Relaxed structures: LiHg2TlS4

In LiHg2TlS4, every S atom was replaced by O, Se or Te. Each began in the structure of LiHg2TlS4, and the atoms and the lattice relaxed within its symmetry.

LiHg2TlS4 (I-42m), relaxed in SG4 (VASP):
{"group": "I-42m", "cell": {"a": 5.806, "c": 11.565}, "sites": [["Hg", "4d", 0, 0.5, 0.25], ["Li", "2a", 0, 0, 0], ["S", "8i", 0.2413, 0.2413, 0.8795], ["Tl", "2b", 0, 0, 0.5]]}

LiHg2TlS4 (I-42m), relaxed in LDA (GPAW):
{"group": "I-42m", "cell": {"a": 5.737, "c": 11.458}, "sites": [["Hg", "4d", 0, 0.5, 0.25], ["Li", "2a", 0, 0, 0], ["S", "8i", 0.2401, 0.2401, 0.8799], ["Tl", "2b", 0, 0, 0.5]]}

LiHg2TlS4 (I-42m), relaxed in r2SCANh (VASP):
{"group": "I-42m", "cell": {"a": 5.833, "c": 11.617}, "sites": [["Hg", "4d", 0, 0.5, 0.25], ["Li", "2a", 0, 0, 0], ["S", "8i", 0.2424, 0.2424, 0.8802], ["Tl", "2b", 0, 0, 0.5]]}

LiHg2TlS4 (I-42m), relaxed in HSE06 (VASP):
{"group": "I-42m", "cell": {"a": 5.845, "c": 11.646}, "sites": [["Hg", "4d", 0, 0.5, 0.25], ["Li", "2a", 0, 0, 0], ["S", "8i", 0.2437, 0.2437, 0.88], ["Tl", "2b", 0, 0, 0.5]]}

LiHg2TlS4 (I-42m), relaxed in PBEsol+D3(BJ) (SIESTA):
{"group": "I-42m", "cell": {"a": 5.761, "c": 11.465}, "sites": [["Hg", "4d", 0, 0.5, 0.25], ["Li", "2a", 0, 0, 0], ["S", "8i", 0.2367, 0.2367, 0.8802], ["Tl", "2b", 0, 0, 0.5]]}

LiHg2TlO4 (I-42m), relaxed in LDA (GPAW):
{"group": "I-42m", "cell": {"a": 4.775, "c": 10.469}, "sites": [["Hg", "4d", 0, 0.5, 0.25], ["Li", "2a", 0, 0, 0], ["O", "8i", 0.2345, 0.2345, 0.8889], ["Tl", "2b", 0, 0, 0.5]]}

LiHg2TlO4 (I-42m), relaxed in HSE06 (VASP):
{"group": "I-42m", "cell": {"a": 4.924, "c": 10.393}, "sites": [["Hg", "4d", 0, 0.5, 0.25], ["Li", "2a", 0, 0, 0], ["O", "8i", 0.2392, 0.2392, 0.8887], ["Tl", "2b", 0, 0, 0.5]]}

LiHg2TlSe4 (I-42m), relaxed in LDA (GPAW):
{"group": "I-42m", "cell": {"a": 5.988, "c": 11.983}, "sites": [["Hg", "4d", 0, 0.5, 0.25], ["Li", "2a", 0, 0, 0], ["Se", "8i", 0.2392, 0.2392, 0.8792], ["Tl", "2b", 0, 0, 0.5]]}

LiHg2TlSe4 (I-42m), relaxed in HSE06 (VASP):
{"group": "I-42m", "cell": {"a": 6.108, "c": 12.169}, "sites": [["Hg", "4d", 0, 0.5, 0.25], ["Li", "2a", 0, 0, 0], ["Se", "8i", 0.2426, 0.2426, 0.8792], ["Tl", "2b", 0, 0, 0.5]]}

LiHg2TlTe4 (I-42m), relaxed in SG4 (VASP):
{"group": "I-42m", "cell": {"a": 6.465, "c": 12.963}, "sites": [["Hg", "4d", 0, 0.5, 0.25], ["Li", "2a", 0, 0, 0], ["Te", "8i", 0.2401, 0.2401, 0.8765], ["Tl", "2b", 0, 0, 0.5]]}

LiHg2TlTe4 (I-42m), relaxed in LDA (GPAW):
{"group": "I-42m", "cell": {"a": 6.378, "c": 12.792}, "sites": [["Hg", "4d", 0, 0.5, 0.25], ["Li", "2a", 0, 0, 0], ["Te", "8i", 0.2397, 0.2397, 0.8769], ["Tl", "2b", 0, 0, 0.5]]}

LiHg2TlTe4 (I-42m), relaxed in r2SCAN (GPAW):
{"group": "I-42m", "cell": {"a": 6.541, "c": 13.058}, "sites": [["Hg", "4d", 0, 0.5, 0.25], ["Li", "2a", 0, 0, 0], ["Te", "8i", 0.2425, 0.2425, 0.8768], ["Tl", "2b", 0, 0, 0.5]]}

LiHg2TlTe4 (I-42m), relaxed in r2SCANh (VASP):
{"group": "I-42m", "cell": {"a": 6.518, "c": 13.009}, "sites": [["Hg", "4d", 0, 0.5, 0.25], ["Li", "2a", 0, 0, 0], ["Te", "8i", 0.2422, 0.2422, 0.8767], ["Tl", "2b", 0, 0, 0.5]]}

LiHg2TlTe4 (I-42m), relaxed in HSE06 (VASP):
{"group": "I-42m", "cell": {"a": 6.526, "c": 13.031}, "sites": [["Hg", "4d", 0, 0.5, 0.25], ["Li", "2a", 0, 0, 0], ["Te", "8i", 0.2427, 0.2427, 0.8769], ["Tl", "2b", 0, 0, 0.5]]}

LiHg2TlTe4 (I-42m), relaxed in PBEsol+D3(BJ) (SIESTA):
{"group": "I-42m", "cell": {"a": 6.406, "c": 12.825}, "sites": [["Hg", "4d", 0, 0.5, 0.25], ["Li", "2a", 0, 0, 0], ["Te", "8i", 0.2364, 0.2364, 0.8774], ["Tl", "2b", 0, 0, 0.5]]}

LiHg2TlSe4 (I-42m), held on the lattice of LiHg2TlS4, relaxed in PBEsol (VASP):
{"group": "I-42m", "cell": {"a": 5.806, "c": 11.575}, "sites": [["Hg", "4d", 0, 0.5, 0.25], ["Li", "2a", 0, 0, 0], ["Se", "8i", 0.2308, 0.2308, 0.8826], ["Tl", "2b", 0, 0, 0.5]]}

LiHg2TlSe4 (I-42m), held on the lattice of LiHg2TlS4, relaxed in LDA (GPAW):
{"group": "I-42m", "cell": {"a": 5.737, "c": 11.457}, "sites": [["Hg", "4d", 0, 0.5, 0.25], ["Li", "2a", 0, 0, 0], ["Se", "8i", 0.2305, 0.2305, 0.8829], ["Tl", "2b", 0, 0, 0.5]]}

LiHg2TlSe4 (I-42m), held on the lattice of LiHg2TlS4, relaxed in HSE06 (VASP):
{"group": "I-42m", "cell": {"a": 5.845, "c": 11.646}, "sites": [["Hg", "4d", 0, 0.5, 0.25], ["Li", "2a", 0, 0, 0], ["Se", "8i", 0.2335, 0.2335, 0.8827], ["Tl", "2b", 0, 0, 0.5]]}
